Relaxed structures: TiNi2Sn

In TiNi2Sn, every Ti atom was replaced by Zr or Hf. Each began in the structure of TiNi2Sn, and the atoms and the lattice relaxed within its symmetry.

HfNi2Sn (Fm-3m), held on the lattice of TiNi2Sn, spin-polarized, relaxed in PBEsol (VASP):
{"group": "Fm-3m", "cell": {"a": 6.038}, "sites": [["Hf", "4b", 0, 0, 0.5], ["Ni", "8c", 0.25, 0.25, 0.25], ["Sn", "4a", 0, 0, 0]]}

HfNi2Sn (Fm-3m), held on the lattice of TiNi2Sn, spin-polarized, relaxed in LDA (GPAW):
{"group": "Fm-3m", "cell": {"a": 5.971}, "sites": [["Hf", "4b", 0, 0, 0.5], ["Ni", "8c", 0.25, 0.25, 0.25], ["Sn", "4a", 0, 0, 0]]}
